Crystal record: La2IrAgSb2 (R3m)

The starting structure is that of YPtBi (F-43m), with Pt replaced by equal parts of Ir and Ag and Bi replaced by Sb and Y replaced by La in one ordered arrangement.

Quantum ESPRESSO relaxed the cell in PBE, with GBRV 1.5 ultrasoft PBE pseudopotentials, cutoffs of 50 Ry for the orbitals and 400 Ry for the density, and Gaussian smearing of 0.02 eV. A copy was also relaxed with the machine-learned potential MACE-MPA-0.

Computing times, on virtual CPUs of a shared server
Method | k-points | One run
PBE (Quantum ESPRESSO) | 7×7×7 | 8 min on 8 CPUs
MACE-MPA-0 | n/a | under 1 s on 1 CPU
One run is the wall time to compute the 6-atom cell from scratch, at fixed geometry with those k-points, plus any analysis of its bands, orbitals and charges, which differs between methods.

The crystal is trigonal (R3m). Its primitive cell in JSON:
{"lattice_angstrom": [[2.3791, 4.1207, 0.0], [-4.7582, 0.0, 0.0], [0.0, -2.7471, 8.5628]], "species": ["Ag", "Sb", "Sb", "La", "La", "Ir"], "fractional": [[0.2587, 0.6293, 0.888], [0.992, 0.996, 0.988], [0.9881, 0.494, 0.4821], [0.4821, 0.241, 0.7231], [0.5045, 0.7522, 0.2567], [0.2746, 0.1373, 0.4119]]}

At 0 K, MACE-MPA-0 finds no imaginary vibration in a supercell of 24 atoms.

Formation energy (eV/atom): PBE gives −0.783, MACE-MPA-0 gives −0.774
Volume per atom (Å³): PBE gives 27.98, MACE-MPA-0 gives 27.88
Bulk modulus (GPa): MACE-MPA-0 gives 66

It has no band gap in PBE.